Pd4Pt2AlIn (I4/mmm)

Pd4Pt2AlIn was built from Pd3In (Pm-3m) by making a 1 + 1 superlattice of In and Al (111) planes, then replacing 33.3% of the Pd by Pt in an ordered pattern.

We optimised the atoms and lattice with plane-wave r2SCAN in our DFT code, keeping the symmetry. For comparison we relaxed it with the hybrid HSE06 (our DFT code), PBEsol (our DFT code) and the machine-learned potential SevenNet-0.

Computing times, on virtual CPUs of a shared AMD EPYC server
Method | k-points | One run
r2SCAN (our DFT code) | 8×8×8 | 59 s on 1 CPU
PBEsol (our DFT code) | 8×8×8 | 48 s on 1 CPU
r2SCAN+D3(BJ) (our DFT code) | 8×8×8 | 38 s on 1 CPU
SCAN+rVV10 (VASP) | 8×8×8 | not given
HSE06 (our DFT code) | 7×7×7 | 34 s on 8 CPUs
SevenNet-0 | n/a | under 1 s on 1 CPU
PBEsol+DMFT (w2dynamics) | 8×8×8 | not given
One run is the wall time to compute the 8-atom cell from scratch, at fixed geometry with those k-points, plus any analysis of its bands, orbitals and charges, which differs between methods. DMFT's k-points and times are for primitive cells, which can have fewer atoms, and one run covers its bands and all the iterations of its loop.

HSE06 tends to make a metal's bands too wide and its moments too large, so a GGA is often nearer to measurement. The density of states is a broadened average over interpolated bands, and can be 20% or more from the value at the Fermi level itself.

Property | r2SCAN | HSE06 | PBEsol | SevenNet-0
Formation energy (eV/atom) | −0.539 | −0.654 | −0.521 | −0.543
Volume per atom (Å³) | 15.33 | 15.30 | 15.06 | 15.83
Bulk modulus (GPa) | 191 | 186 | 201 | 177
Density of states within 0.4 eV of E_F (states/eV per atom) | 0.72 | 0.54 | 0.75 | n/a
Shear modulus (GPa) | 58 | 57 | 64 | 46
Debye temperature from elasticity (K) | 285 | 284 | 298 | 257

It has no band gap in r2SCAN, and the states at the Fermi level are mainly Pd d and Pt d. It has none in HSE06 either. Dynamical mean-field theory (PBEsol+DMFT in w2dynamics; U = 5.1 eV and J = 0.7 eV on Pd d) describes the paramagnet at 600 K. Such results depend on U and J. The paramagnet is a Fermi liquid. It has a mass enhancement of 1.0 and no large unscreened d moment.

At 0 K, PBEsol finds a vibration that is very soft or unstable. Its r2SCAN energy of mixing from Pd6AlIn and Pt6AlIn in the Fm-3m structure is −4 meV/atom.

The crystal is tetragonal (I4/mmm). Its primitive cell in fractional coordinates:
a, b, c = 5.576, 5.576, 5.581 Å; α, β, γ = 120.03°, 59.97°, 119.93°
Pt 0.5 0.5 0
Pt 0 0 0.5
Pd 0.5 0 0
Pd 0 0.5 0.5
Pd 0 0.5 0
Pd 0.5 0 0.5
Al 0 0 0
In 0.5 0.5 0.5